Relaxed structures: GeSi5N8

In GeSi5N8, one N atom in 16 (next to 1 Ge and 2 Si) was replaced by C or O. All runs used one cell of 28 atoms, in which the atoms and the lattice relaxed.

C substituting for N (next to 1 Ge and 2 Si) in GeSi5N8 (I-4), 1 in 16, spin-polarized, relaxed in PBE (VASP):
28
Lattice="0.0339 -6.5582 0.028 -6.5657 0.0339 0.0337 0.034 0.0283 -6.6086" pbc="T T T"
Ge 0.028 0.02 -6.594
N -3.467 -1.389 -5.958
N -3.018 -5.081 -5.914
Si -1.59 -4.053 -5.772
Si -4.892 -2.419 -5.76
N -0.177 -5.046 -5.504
N -6.29 -1.423 -5.484
Si -3.204 -6.519 -4.901
N -4.747 -3.435 -4.362
N -1.747 -3.009 -4.393
Si -5.714 -4.847 -4.067
Si -0.751 -1.629 -4.119
N -1.793 -0.219 -3.94
N -4.633 -6.261 -3.847
Ge -3.244 -3.227 -3.304
N -0.152 -4.715 -2.658
N -6.32 -1.798 -2.637
Si -1.559 -5.791 -2.464
Si -4.902 -0.749 -2.441
C -3.03 -4.747 -2.207
N -3.494 -1.734 -2.213
Si 0.02 -3.272 -1.651
N -1.466 -0.248 -1.063
N -5.059 -6.311 -0.996
Si -2.492 -1.625 -0.797
Si -4.094 -4.889 -0.731
N -5.14 -3.458 -0.569
N -1.461 -3.09 -0.648

O substituting for N (next to 1 Ge and 2 Si) in GeSi5N8 (I-4), 1 in 16, relaxed in PBE (VASP):
28
Lattice="0.0168 -6.602 0.0566 -6.5033 0.0168 -0.0145 -0.0146 0.0572 -6.6566" pbc="T T T"
Ge -0.018 0.051 -6.622
N -3.483 -1.359 -6.03
N -3.035 -5.097 -5.949
Si -4.889 -2.424 -5.859
Si -1.622 -4.026 -5.824
N -6.269 -1.409 -5.581
N -0.237 -5.043 -5.54
Si -3.237 -6.536 -4.924
N -4.797 -3.439 -4.462
N -1.769 -2.969 -4.465
Si -0.768 -1.606 -4.152
Si -5.733 -4.865 -4.139
N -1.814 -0.176 -3.958
N -4.667 -6.275 -3.892
Ge -3.277 -3.217 -3.351
N -0.25 -4.72 -2.669
N -6.278 -1.812 -2.708
Si -4.88 -0.723 -2.511
Si -1.568 -5.873 -2.413
N -3.462 -1.673 -2.257
O -2.985 -5.077 -2.006
Si -6.498 -3.263 -1.682
N -1.427 -0.273 -1.067
N -5.053 -6.335 -1.03
Si -2.472 -1.637 -0.823
Si -4.047 -4.982 -0.705
N -5.034 -3.506 -0.66
N -1.452 -3.097 -0.651
